Relaxed structures: K2NaIrCl6

In K2NaIrCl6, one Cl atom in 18 (2-fold site) was replaced by F, S or I. All runs used one cell of 30 atoms, in which the atoms and the lattice relaxed.

F substituting for Cl (2-fold site) in K2NaIrCl6 (I4/m), 1 in 18, relaxed in r2SCAN (VASP):
30
Lattice="-6.9824 0 0 0 6.9824 0 -3.4912 3.4912 -15.1416" pbc="T T T"
Ir -6.982 6.982 -15.139
Cl -6.982 6.982 -12.781
K -6.982 3.491 -12.56
K -3.491 6.982 -12.56
Cl -3.491 3.491 -12.422
Ir -3.491 3.491 -10.055
Cl -8.538 4.847 -10.061
Cl -4.847 5.427 -10.061
Cl -9.118 8.538 -10.061
Cl -5.427 9.118 -10.061
Na -6.982 6.982 -9.43
Cl -3.491 3.491 -7.712
K -6.982 3.491 -7.619
K -3.491 6.982 -7.619
F -6.982 6.982 -7.241
Cl -5 1.264 -5.199
Cl -1.264 1.982 -5.199
Cl -5.719 5 -5.199
Cl -1.982 5.719 -5.199
Ir -6.982 6.982 -5.174
Na -3.491 3.491 -5.028
Cl -6.982 6.982 -2.829
K -6.982 3.491 -2.59
K -3.491 6.982 -2.59
Cl -3.491 3.491 -2.373
Cl -2.273 1.467 -0.007
Cl -5.516 2.273 -0.007
Cl -1.467 4.71 -0.007
Cl -4.71 5.516 -0.007
Na -6.982 6.982 -0.049

F substituting for Cl (2-fold site) in K2NaIrCl6 (I4/m), 1 in 18, relaxed in PBEsol (VASP):
30
Lattice="-6.9339 0 0 0 6.9339 0 -3.467 3.467 -15.1563" pbc="T T T"
Cl -6.934 6.934 -12.821
K -6.934 3.467 -12.585
K -3.467 6.934 -12.585
Cl -3.467 3.467 -12.412
Ir -3.467 3.467 -10.068
Cl -8.447 4.757 -10.08
Cl -4.757 5.421 -10.08
Cl -9.11 8.447 -10.08
Cl -5.421 9.11 -10.08
Na -6.934 6.934 -9.429
Cl -3.467 3.467 -7.741
K -6.934 3.467 -7.619
K -3.467 6.934 -7.619
F -6.934 6.934 -7.228
Cl -4.943 1.21 -5.194
Cl -1.21 1.991 -5.194
Cl -5.724 4.943 -5.194
Cl -1.991 5.724 -5.194
Ir -6.934 6.934 -5.171
Na -3.467 3.467 -5.031
Cl -6.934 6.934 -2.851
K -6.934 3.467 -2.591
K -3.467 6.934 -2.591
Cl -3.467 3.467 -2.355
Cl -2.297 1.44 -0.012
Cl -5.494 2.297 -0.012
Ir -3.467 3.467 -0.003
Cl -1.44 4.636 -0.012
Cl -4.636 5.494 -0.012
Na -6.934 6.934 -0.032

S substituting for Cl (2-fold site) in K2NaIrCl6 (I4/m), 1 in 18, spin-polarized, relaxed in r2SCAN (VASP):
30
Lattice="-6.9739 0 0 0 6.9739 0 -3.487 3.487 -15.4764" pbc="T T T"
Cl -5.743 4.961 -15.465
Cl -8.986 5.743 -15.465
Ir -6.974 6.974 -15.469
Cl -4.961 8.204 -15.465
Cl -8.204 8.986 -15.465
Cl -6.974 6.974 -13.103
K -6.974 3.487 -12.901
K -3.487 6.974 -12.901
Cl -3.487 3.487 -12.697
Ir -3.487 3.487 -10.33
Cl -8.447 4.714 -10.334
Cl -4.714 5.501 -10.334
Na -6.974 6.974 -10.304
Cl -9.234 8.447 -10.334
Cl -5.501 9.234 -10.334
Cl -3.487 3.487 -7.959
K -6.974 3.487 -7.77
K -3.487 6.974 -7.77
S -6.974 6.974 -7.473
Na -3.487 3.487 -5.182
Ir -6.974 6.974 -5.234
Cl -4.938 1.198 -5.146
Cl -1.198 2.036 -5.146
Cl -5.776 4.938 -5.146
Cl -2.036 5.776 -5.146
Cl -6.974 6.974 -2.756
K -6.974 3.487 -2.534
K -3.487 6.974 -2.534
Cl -3.487 3.487 -2.368
Na -6.974 6.974 -0.034

S substituting for Cl (2-fold site) in K2NaIrCl6 (I4/m), 1 in 18, spin-polarized, relaxed in PBEsol (VASP):
30
Lattice="-6.9315 0 0 0 6.9315 0 -3.4657 3.4657 -15.45" pbc="T T T"
Cl -5.751 4.914 -15.44
Cl -8.949 5.751 -15.44
Ir -6.931 6.931 -15.444
Cl -4.914 8.112 -15.44
Cl -8.112 8.949 -15.44
Cl -6.931 6.931 -13.099
K -6.931 3.466 -12.879
K -3.466 6.931 -12.879
Cl -3.466 3.466 -12.658
Ir -3.466 3.466 -10.313
Cl -8.38 4.645 -10.319
Cl -4.645 5.483 -10.319
Na -6.931 6.931 -10.264
Cl -9.218 8.38 -10.319
Cl -5.483 9.218 -10.319
Cl -3.466 3.466 -7.968
K -6.931 3.466 -7.756
K -3.466 6.931 -7.756
S -6.931 6.931 -7.455
Na -3.466 3.466 -5.174
Ir -6.931 6.931 -5.216
Cl -4.893 1.154 -5.137
Cl -1.154 2.038 -5.137
Cl -5.778 4.893 -5.137
Cl -2.038 5.778 -5.137
Cl -6.931 6.931 -2.77
K -6.931 3.466 -2.534
K -3.466 6.931 -2.534
Cl -3.466 3.466 -2.345
Na -6.931 6.931 -0.022

I substituting for Cl (2-fold site) in K2NaIrCl6 (I4/m), 1 in 18, relaxed in r2SCAN (VASP):
30
Lattice="-6.9828 0 0 0 6.9828 0 -3.4914 3.4914 -15.8236" pbc="T T T"
Na -3.491 3.491 -15.793
Cl -6.983 6.983 -13.475
K -6.983 3.491 -13.237
K -3.491 6.983 -13.237
Cl -3.491 3.491 -12.975
Na -6.983 6.983 -10.848
Ir -3.491 3.491 -10.604
Cl -8.428 4.675 -10.609
Cl -4.675 5.538 -10.609
Cl -9.29 8.428 -10.609
Cl -5.538 9.29 -10.609
Cl -3.491 3.491 -8.214
K -6.983 3.491 -7.93
K -3.491 6.983 -7.93
I -6.983 6.983 -7.762
Na -3.491 3.491 -5.261
Cl -4.936 1.195 -5.145
Cl -1.195 2.046 -5.145
Cl -5.788 4.936 -5.145
Cl -2.046 5.788 -5.145
Ir -6.983 6.983 -5.14
Cl -6.983 6.983 -2.746
K -6.983 3.491 -2.572
K -3.491 6.983 -2.572
Cl -3.491 3.491 -2.38
Cl -2.268 1.472 0
Cl -5.511 2.268 0
Ir -3.491 3.491 -0.014
Cl -1.472 4.715 0
Cl -4.715 5.511 0

I substituting for Cl (2-fold site) in K2NaIrCl6 (I4/m), 1 in 18, relaxed in PBEsol (VASP):
30
Lattice="-6.9386 0 0 0 6.9386 0 -3.4693 3.4693 -15.7873" pbc="T T T"
Na -3.469 3.469 -15.769
Cl -6.939 6.939 -13.461
K -6.939 3.469 -13.194
K -3.469 6.939 -13.194
Cl -3.469 3.469 -12.919
Na -6.939 6.939 -10.823
Cl -5.512 2.324 -10.571
Ir -3.469 3.469 -10.571
Cl -8.365 4.614 -10.571
Cl -4.614 5.512 -10.571
Cl -2.324 8.365 -10.571
Cl -3.469 3.469 -8.209
K -6.939 3.469 -7.915
K -3.469 6.939 -7.915
I -6.939 6.939 -7.736
Na -3.469 3.469 -5.257
Cl -4.892 1.147 -5.143
Cl -1.147 2.047 -5.143
Cl -5.791 4.892 -5.143
Cl -2.047 5.791 -5.143
Ir -6.939 6.939 -5.135
Cl -6.939 6.939 -2.765
K -6.939 3.469 -2.572
K -3.469 6.939 -2.572
Cl -3.469 3.469 -2.357
Cl -2.299 1.443 0
Cl -5.496 2.299 0
Ir -3.469 3.469 -0.014
Cl -1.443 4.639 0
Cl -4.639 5.496 0
